Relaxed structures: InSiTe3

Biaxial strain was applied to InSiTe3 in the (0001) plane. Positive strain is tensile. The atoms and the rest of the lattice relaxed, so that the only stress is the imposed one.

InSiTe3 (P-31m), +0.8% biaxial strain in the (0001) plane, relaxed in HSE06+D3 (VASP):
{"group": "P-31m", "cell": {"a": 7.106, "c": 7.254}, "sites": [["In", "2c", "1/3", "2/3", 0], ["Si", "2e", 0, 0, 0.1588], ["Te", "6k", 0, 0.3379, 0.2586]]}

InSiTe3 (P-31m), +0.8% biaxial strain in the (0001) plane, relaxed in rVV10 (our DFT code):
{"group": "P-31m", "cell": {"a": 7.267, "c": 7.108}, "sites": [["In", "2c", "1/3", "2/3", 0], ["Si", "2e", 0, 0, 0.1647], ["Te", "6k", 0, 0.3359, 0.2717]]}

InSiTe3 (P-31m), +0.8% biaxial strain in the (0001) plane, relaxed in r2SCAN+D3(BJ) (our DFT code):
{"group": "P-31m", "cell": {"a": 7.131, "c": 7.178}, "sites": [["In", "2c", "1/3", "2/3", 0], ["Si", "2e", 0, 0, 0.1608], ["Te", "6k", 0, 0.3374, 0.2622]]}

InSiTe3 (P-31m), +0.8% biaxial strain in the (0001) plane, relaxed in LDA (VASP):
{"group": "P-31m", "cell": {"a": 7.055, "c": 6.891}, "sites": [["In", "2c", "1/3", "2/3", 0], ["Si", "2e", 0, 0, 0.1671], ["Te", "6k", 0, 0.3405, 0.2733]]}

InSiTe3 (P-31m), +1.6% biaxial strain in the (0001) plane, relaxed in HSE06+D3 (VASP):
{"group": "P-31m", "cell": {"a": 7.162, "c": 7.231}, "sites": [["In", "2c", "1/3", "2/3", 0], ["Si", "2e", 0, 0, 0.1593], ["Te", "6k", 0, 0.3366, 0.2579]]}

InSiTe3 (P-31m), +1.6% biaxial strain in the (0001) plane, relaxed in rVV10 (our DFT code):
{"group": "P-31m", "cell": {"a": 7.325, "c": 7.064}, "sites": [["In", "2c", "1/3", "2/3", 0], ["Si", "2e", 0, 0, 0.1657], ["Te", "6k", 0, 0.3346, 0.272]]}

InSiTe3 (P-31m), +1.6% biaxial strain in the (0001) plane, relaxed in r2SCAN+D3(BJ) (our DFT code):
{"group": "P-31m", "cell": {"a": 7.188, "c": 7.141}, "sites": [["In", "2c", "1/3", "2/3", 0], ["Si", "2e", 0, 0, 0.1616], ["Te", "6k", 0, 0.3361, 0.2621]]}

InSiTe3 (P-31m), +1.6% biaxial strain in the (0001) plane, relaxed in LDA (VASP):
{"group": "P-31m", "cell": {"a": 7.111, "c": 6.841}, "sites": [["In", "2c", "1/3", "2/3", 0], ["Si", "2e", 0, 0, 0.1682], ["Te", "6k", 0, 0.3392, 0.2737]]}

InSiTe3 (P-31m), +2.4% biaxial strain in the (0001) plane, relaxed in HSE06+D3 (VASP):
{"group": "P-31m", "cell": {"a": 7.219, "c": 7.194}, "sites": [["In", "2c", "1/3", "2/3", 0], ["Si", "2e", 0, 0, 0.16], ["Te", "6k", 0, 0.3354, 0.2578]]}

InSiTe3 (P-31m), +2.4% biaxial strain in the (0001) plane, relaxed in rVV10 (our DFT code):
{"group": "P-31m", "cell": {"a": 7.382, "c": 7.018}, "sites": [["In", "2c", "1/3", "2/3", 0], ["Si", "2e", 0, 0, 0.1668], ["Te", "6k", 0, 0.3334, 0.2725]]}

InSiTe3 (P-31m), +2.4% biaxial strain in the (0001) plane, relaxed in r2SCAN+D3(BJ) (our DFT code):
{"group": "P-31m", "cell": {"a": 7.245, "c": 7.103}, "sites": [["In", "2c", "1/3", "2/3", 0], ["Si", "2e", 0, 0, 0.1625], ["Te", "6k", 0, 0.3349, 0.2621]]}

InSiTe3 (P-31m), +2.4% biaxial strain in the (0001) plane, relaxed in LDA (VASP):
{"group": "P-31m", "cell": {"a": 7.167, "c": 6.791}, "sites": [["In", "2c", "1/3", "2/3", 0], ["Si", "2e", 0, 0, 0.1694], ["Te", "6k", 0, 0.338, 0.2741]]}

InSiTe3 (P-31m), +2.4% biaxial strain in the (0001) plane, other dimensions held, relaxed in HSE06+D3 (VASP):
{"group": "P-31m", "cell": {"a": 7.219, "c": 7.303}, "sites": [["In", "2c", "1/3", "2/3", 0], ["Si", "2e", 0, 0, 0.1578], ["Te", "6k", 0, 0.3354, 0.2543]]}

InSiTe3 (P-31m), +2.4% biaxial strain in the (0001) plane, other dimensions held, relaxed in rVV10 (our DFT code):
{"group": "P-31m", "cell": {"a": 7.382, "c": 7.152}, "sites": [["In", "2c", "1/3", "2/3", 0], ["Si", "2e", 0, 0, 0.164], ["Te", "6k", 0, 0.3333, 0.2684]]}

InSiTe3 (P-31m), +2.4% biaxial strain in the (0001) plane, other dimensions held, relaxed in r2SCAN+D3(BJ) (our DFT code):
{"group": "P-31m", "cell": {"a": 7.245, "c": 7.215}, "sites": [["In", "2c", "1/3", "2/3", 0], ["Si", "2e", 0, 0, 0.1602], ["Te", "6k", 0, 0.3349, 0.2586]]}

InSiTe3 (P-31m), +2.4% biaxial strain in the (0001) plane, other dimensions held, relaxed in LDA (VASP):
{"group": "P-31m", "cell": {"a": 7.167, "c": 6.938}, "sites": [["In", "2c", "1/3", "2/3", 0], ["Si", "2e", 0, 0, 0.1662], ["Te", "6k", 0, 0.338, 0.2691]]}
